Relaxed structures: Cu2ZnSiSTe3

In Cu2ZnSiSTe3, a fraction x of the Cu atoms was replaced by Ag. Every composition used one cell of 8 atoms with 2 of these sites, and the atoms and the lattice relaxed.

Cu2ZnSiSTe3 (Cm), relaxed in rMS-RPBEl (VASP):
{"group": "Cm", "cell": {"a": 8.178, "b": 8.27, "c": 7.012, "beta": 124.77}, "sites": [["Cu", "4b", 0.0012, 0.2264, 0.0014], ["S", "2a", 0.3942, 0.5, 0.7685], ["Si", "2a", 0.4962, 0.5, 0.5384], ["Te", "2a", 0.379, 0, 0.7943], ["Te", "4b", 0.3795, 0.2584, 0.2648], ["Zn", "2a", 0.0295, 0.5, 0.5354]]}

Cu2ZnSiSTe3 (Cm), relaxed in HISS (our DFT code):
{"group": "Cm", "cell": {"a": 8.116, "b": 8.242, "c": 7.026, "beta": 124.41}, "sites": [["Cu", "4b", 0.0006, 0.2231, 0.0006], ["S", "2a", 0.3916, 0.5, 0.7599], ["Si", "2a", 0.4969, 0.5, 0.5369], ["Te", "2a", 0.3745, 0, 0.7895], ["Te", "4b", 0.383, 0.2599, 0.2725], ["Zn", "2a", 0.0303, 0.5, 0.5365]]}

Cu2ZnSiSTe3 (Cm), relaxed in optB88-vdW (SIESTA):
{"group": "Cm", "cell": {"a": 8.215, "b": 8.341, "c": 7.092, "beta": 124.59}, "sites": [["Cu", "4b", 0.4978, 0.2797, 0.9973], ["S", "2a", 0.392, 0.5, 0.7674], ["Si", "2a", 0.496, 0.5, 0.5349], ["Te", "2a", 0.3818, 0, 0.7961], ["Te", "4b", 0.3797, 0.2549, 0.2667], ["Zn", "2a", 0.0357, 0.5, 0.5427]]}

CuAgZnSiSTe3 (P1), relaxed in PBEsol (our DFT code):
8
Lattice="4.0818 -4.1557 0.0266 4.1088 4.1825 -0.0275 -4.0106 -0.0509 5.8626" pbc="T T T"
Ag 4.061 -2.312 0.025
Te 4.276 0.116 1.247
S -0.038 -0.144 1.444
Si -1.819 -0.023 2.717
Zn 2.01 -0.013 2.712
Te 2.033 2.152 4.216
Te 2.21 -2.147 4.255
Cu 0.074 2.268 5.842

CuAgZnSiSTe3 (P1), relaxed in r2SCAN (our DFT code):
8
Lattice="4.1017 -4.1793 0.0323 4.1329 4.2101 -0.0362 -4.0343 -0.0626 5.9591" pbc="T T T"
Ag 4.093 -2.337 0.025
Te 4.302 0.12 1.279
S -0.063 -0.157 1.499
Si -1.84 -0.027 2.76
Zn 2.021 -0.011 2.762
Te 2.226 -2.17 4.302
Te 2.048 2.179 4.262
Cu 0.081 2.269 5.927

CuAgZnSiSTe3 (P1), relaxed in rMS-RPBEl (VASP):
8
Lattice="4.1358 -4.1911 0.0213 4.1678 4.2226 -0.0208 -4.0649 -0.0442 5.9516" pbc="T T T"
Te 4.341 0.124 1.293
S -0.077 -0.143 1.477
Si -1.848 -0.027 2.761
Zn 2.021 -0.007 2.76
Te 2.254 -2.179 4.311
Te 2.073 2.183 4.29
Ag 0.073 -2.324 5.95
Cu 0.085 2.267 5.914

CuAgZnSiSTe3 (P1), relaxed in HISS (our DFT code):
8
Lattice="4.0806 -4.167 0.0255 4.1101 4.1964 -0.0283 -4.0121 -0.051 6.0102" pbc="T T T"
Te 4.291 0.11 1.319
S -0.08 -0.133 1.537
Si -1.838 -0.026 2.787
Zn 2.004 -0.01 2.794
Te 2.216 -2.181 4.307
Te 2.044 2.186 4.277
Ag 0.066 -2.365 6.017
Cu 0.085 2.274 5.987

CuAgZnSiSTe3 (P1), relaxed in optB88-vdW (SIESTA):
8
Lattice="4.1132 -4.2183 0.0392 4.1411 4.2461 -0.0498 -4.0487 -0.0756 6.0483" pbc="T T T"
Ag 4.111 -2.421 0.049
Te 4.3 0.102 1.255
S -0.046 -0.169 1.53
Si -1.86 -0.021 2.82
Zn 2.031 -0.004 2.769
Te 2.057 2.18 4.324
Te 2.212 -2.157 4.371
Cu 0.074 2.296 6.016

Ag2ZnSiSTe3 (Cm), relaxed in HSE06 (our DFT code):
{"group": "Cm", "cell": {"a": 8.232, "b": 8.457, "c": 7.529, "beta": 122.43}, "sites": [["Ag", "4b", 0.0026, 0.2228, 0.0026], ["S", "2a", 0.3779, 0.5, 0.7306], ["Si", "2a", 0.4967, 0.5, 0.535], ["Te", "2a", 0.3626, 0, 0.7696], ["Te", "4b", 0.3965, 0.2619, 0.2978], ["Zn", "2a", 0.0253, 0.5, 0.5331]]}

Ag2ZnSiSTe3 (Cm), relaxed in rMS-RPBEl (VASP):
{"group": "Cm", "cell": {"a": 8.306, "b": 8.477, "c": 7.509, "beta": 122.93}, "sites": [["Ag", "4b", 0.0054, 0.2276, 0.006], ["S", "2a", 0.3783, 0.5, 0.7346], ["Si", "2a", 0.496, 0.5, 0.5379], ["Te", "2a", 0.3648, 0, 0.7712], ["Te", "4b", 0.3949, 0.2619, 0.293], ["Zn", "2a", 0.021, 0.5, 0.5275]]}

Ag2ZnSiSTe3 (Cm), relaxed in HISS (our DFT code):
{"group": "Cm", "cell": {"a": 8.18, "b": 8.405, "c": 7.522, "beta": 122.27}, "sites": [["Ag", "4b", 0.0018, 0.2226, 0.0029], ["S", "2a", 0.3774, 0.5, 0.7288], ["Si", "2a", 0.4971, 0.5, 0.5349], ["Te", "2a", 0.3625, 0, 0.7678], ["Te", "4b", 0.3968, 0.2616, 0.2994], ["Zn", "2a", 0.0265, 0.5, 0.5332]]}

Ag2ZnSiSTe3 (Cm), relaxed in optB88-vdW (SIESTA):
{"group": "Cm", "cell": {"a": 8.21, "b": 8.455, "c": 7.584, "beta": 122.2}, "sites": [["Ag", "4b", 0.0016, 0.2126, 0.0006], ["S", "2a", 0.3724, 0.5, 0.7276], ["Si", "2a", 0.4976, 0.5, 0.5318], ["Te", "2a", 0.3709, 0, 0.781], ["Te", "4b", 0.3957, 0.2567, 0.294], ["Zn", "2a", 0.025, 0.5, 0.5394]]}
